Relaxed structures: Ni2In2Bi

One point defect at a time was put into Ni2In2Bi: Ni-on-Bi antisite; Ni interstitial. The perfect cell has 30 atoms. Its lattice was held, and the atoms relaxed.

A neutral Ni-on-Bi antisite in Ni2In2Bi (P3m1), 30-atom cell, relaxed in r2SCAN:
{"group": "P31m", "cell": {"a": 7.682, "c": 11.251}, "sites": [["Bi", "1a", 0, 0, 0.8187], ["Bi", "2b", "1/3", "2/3", 0.3115], ["Bi", "2b", "1/3", "2/3", 0.8305], ["In", "3c", 0, 0.2616, 0.1941], ["In", "3c", 0, 0.3496, 0.6525], ["In", "3c", 0, 0.6548, 0.017], ["In", "3c", 0, 0.6912, 0.4837], ["Ni", "1a", 0, 0, 0.0463], ["Ni", "1a", 0, 0, 0.3605], ["Ni", "1a", 0, 0, 0.5846], ["Ni", "2b", "1/3", "2/3", 0.0738], ["Ni", "2b", "1/3", "2/3", 0.5474], ["Ni", "3c", 0, 0.3283, 0.9559], ["Ni", "3c", 0, 0.3536, 0.4179]]}

A neutral Ni-on-Bi antisite in Ni2In2Bi (P3m1), 30-atom cell, relaxed in PBEsol:
{"group": "P31m", "cell": {"a": 7.637, "c": 11.192}, "sites": [["Bi", "1a", 0, 0, 0.8184], ["Bi", "2b", "1/3", "2/3", 0.3114], ["Bi", "2b", "1/3", "2/3", 0.8298], ["In", "3c", 0, 0.2626, 0.194], ["In", "3c", 0, 0.3488, 0.654], ["In", "3c", 0, 0.655, 0.0165], ["In", "3c", 0, 0.6902, 0.4836], ["Ni", "1a", 0, 0, 0.0465], ["Ni", "1a", 0, 0, 0.3597], ["Ni", "1a", 0, 0, 0.5834], ["Ni", "2b", "1/3", "2/3", 0.0737], ["Ni", "2b", "1/3", "2/3", 0.5486], ["Ni", "3c", 0, 0.328, 0.9544], ["Ni", "3c", 0, 0.3526, 0.4193]]}

A neutral Ni interstitial in Ni2In2Bi (P3m1), 30-atom cell, relaxed in r2SCAN:
{"group": "P31m", "cell": {"a": 7.682, "c": 11.251}, "sites": [["Bi", "3c", 0, 0.3299, 0.8272], ["Bi", "3c", 0, 0.3507, 0.3284], ["In", "1a", 0, 0, 0.0073], ["In", "1a", 0, 0, 0.5227], ["In", "2b", "1/3", "2/3", 0.0115], ["In", "2b", "1/3", "2/3", 0.5148], ["In", "3c", 0, 0.661, 0.663], ["In", "3c", 0, 0.6811, 0.1601], ["Ni", "1a", 0, 0, 0.2828], ["Ni", "3c", 0, 0.3306, 0.5725], ["Ni", "3c", 0, 0.3433, 0.0699], ["Ni", "3c", 0, 0.6603, 0.921], ["Ni", "3c", 0, 0.6922, 0.4207]]}

A neutral Ni interstitial in Ni2In2Bi (P3m1), 30-atom cell, relaxed in PBEsol:
{"group": "P31m", "cell": {"a": 7.637, "c": 11.192}, "sites": [["Bi", "3c", 0, 0.3296, 0.8264], ["Bi", "3c", 0, 0.3521, 0.3274], ["In", "1a", 0, 0, 0.0063], ["In", "1a", 0, 0, 0.5238], ["In", "2b", "1/3", "2/3", 0.0107], ["In", "2b", "1/3", "2/3", 0.5137], ["In", "3c", 0, 0.6604, 0.6638], ["In", "3c", 0, 0.6817, 0.1609], ["Ni", "1a", 0, 0, 0.2845], ["Ni", "3c", 0, 0.3307, 0.5713], ["Ni", "3c", 0, 0.3429, 0.0693], ["Ni", "3c", 0, 0.6605, 0.9223], ["Ni", "3c", 0, 0.692, 0.4221]]}
